Relaxed structures: Zr3InB

The amount of C in Zr3InB was varied, by putting it in place of one B atom in cells of 40 and 20 atoms. In each cell the atoms and the lattice relaxed.

Zr3InB (Pm-3m), relaxed in PBEsol:
{"group": "Pm-3m", "cell": {"a": 4.615}, "sites": [["B", "1b", 0.5, 0.5, 0.5], ["In", "1a", 0, 0, 0], ["Zr", "3c", 0, 0.5, 0.5]]}

Zr3InB (Pm-3m), relaxed in r2SCAN+SOC:
{"group": "Pm-3m", "cell": {"a": 4.657}, "sites": [["B", "1b", 0.5, 0.5, 0.5], ["In", "1a", 0, 0, 0], ["Zr", "3c", 0, 0.5, 0.5]]}

Zr3InB (Pm-3m), relaxed in HISS:
{"group": "Pm-3m", "cell": {"a": 4.639}, "sites": [["B", "1b", 0.5, 0.5, 0.5], ["In", "1a", 0, 0, 0], ["Zr", "3c", 0, 0.5, 0.5]]}

Zr3InB (Pm-3m), relaxed in HSE06:
{"group": "Pm-3m", "cell": {"a": 4.645}, "sites": [["B", "1b", 0.5, 0.5, 0.5], ["In", "1a", 0, 0, 0], ["Zr", "3c", 0, 0.5, 0.5]]}

C substituting for B in Zr3InB (Pm-3m), 12.5% C, relaxed in r2SCAN:
{"group": "Pm-3m", "cell": {"a": 9.292}, "sites": [["B", "1b", 0.5, 0.5, 0.5], ["B", "3c", 0, 0.5, 0.5], ["B", "3d", 0, 0, 0.5], ["C", "1a", 0, 0, 0], ["In", "8g", 0.2502, 0.2502, 0.2502], ["Zr", "6e", 0, 0, 0.247], ["Zr", "6f", 0.2498, 0.5, 0.5], ["Zr", "12h", 0, 0.2496, 0.5]]}

C substituting for B in Zr3InB (Pm-3m), 12.5% C, relaxed in PBEsol:
{"group": "Pm-3m", "cell": {"a": 9.207}, "sites": [["B", "1b", 0.5, 0.5, 0.5], ["B", "3c", 0, 0.5, 0.5], ["B", "3d", 0, 0, 0.5], ["C", "1a", 0, 0, 0], ["In", "8g", 0.2502, 0.2502, 0.2502], ["Zr", "6e", 0, 0, 0.2466], ["Zr", "6f", 0.2498, 0.5, 0.5], ["Zr", "12h", 0, 0.2496, 0.5]]}

C substituting for B in Zr3InB (Pm-3m), 12.5% C, relaxed in r2SCAN+SOC:
{"group": "Pm-3m", "cell": {"a": 9.29}, "sites": [["B", "1b", 0.5, 0.5, 0.5], ["B", "3c", 0, 0.5, 0.5], ["B", "3d", 0, 0, 0.5], ["C", "1a", 0, 0, 0], ["In", "8g", 0.2502, 0.2502, 0.2502], ["Zr", "6e", 0, 0, 0.247], ["Zr", "6f", 0.2498, 0.5, 0.5], ["Zr", "12h", 0, 0.2496, 0.5]]}

C substituting for B in Zr3InB (Pm-3m), 12.5% C, relaxed in HISS:
{"group": "Pm-3m", "cell": {"a": 9.253}, "sites": [["B", "1b", 0.5, 0.5, 0.5], ["B", "3c", 0, 0.5, 0.5], ["B", "3d", 0, 0, 0.5], ["C", "1a", 0, 0, 0], ["In", "8g", 0.2502, 0.2502, 0.2502], ["Zr", "6e", 0, 0, 0.2471], ["Zr", "6f", 0.2499, 0.5, 0.5], ["Zr", "12h", 0, 0.2496, 0.5]]}

C substituting for B in Zr3InB (Pm-3m), 12.5% C, relaxed in HSE06:
{"group": "Pm-3m", "cell": {"a": 9.265}, "sites": [["B", "1b", 0.5, 0.5, 0.5], ["B", "3c", 0, 0.5, 0.5], ["B", "3d", 0, 0, 0.5], ["C", "1a", 0, 0, 0], ["In", "8g", 0.2502, 0.2502, 0.2502], ["Zr", "6e", 0, 0, 0.2469], ["Zr", "6f", 0.2498, 0.5, 0.5], ["Zr", "12h", 0, 0.2496, 0.5]]}

C substituting for B in Zr3InB (Pm-3m), 25% C, relaxed in r2SCAN:
{"group": "Im-3m", "cell": {"a": 9.269}, "sites": [["B", "6b", 0, 0, 0.5], ["C", "2a", 0, 0, 0], ["In", "8c", 0.25, 0.25, 0.25], ["Zr", "12d", 0, 0.25, 0.5], ["Zr", "12e", 0, 0, 0.2473]]}

C substituting for B in Zr3InB (Pm-3m), 25% C, relaxed in PBEsol:
{"group": "Im-3m", "cell": {"a": 9.184}, "sites": [["B", "6b", 0, 0, 0.5], ["C", "2a", 0, 0, 0], ["In", "8c", 0.25, 0.25, 0.25], ["Zr", "12d", 0, 0.25, 0.5], ["Zr", "12e", 0, 0, 0.2469]]}

C substituting for B in Zr3InB (Pm-3m), 25% C, relaxed in r2SCAN+SOC:
{"group": "Im-3m", "cell": {"a": 9.267}, "sites": [["B", "6b", 0, 0, 0.5], ["C", "2a", 0, 0, 0], ["In", "8c", 0.25, 0.25, 0.25], ["Zr", "12d", 0, 0.25, 0.5], ["Zr", "12e", 0, 0, 0.2473]]}

C substituting for B in Zr3InB (Pm-3m), 25% C, relaxed in HISS:
{"group": "Im-3m", "cell": {"a": 9.229}, "sites": [["B", "6b", 0, 0, 0.5], ["C", "2a", 0, 0, 0], ["In", "8c", 0.25, 0.25, 0.25], ["Zr", "12d", 0, 0.25, 0.5], ["Zr", "12e", 0, 0, 0.2473]]}

C substituting for B in Zr3InB (Pm-3m), 25% C, relaxed in HSE06:
{"group": "Im-3m", "cell": {"a": 9.241}, "sites": [["B", "6b", 0, 0, 0.5], ["C", "2a", 0, 0, 0], ["In", "8c", 0.25, 0.25, 0.25], ["Zr", "12d", 0, 0.25, 0.5], ["Zr", "12e", 0, 0, 0.2471]]}
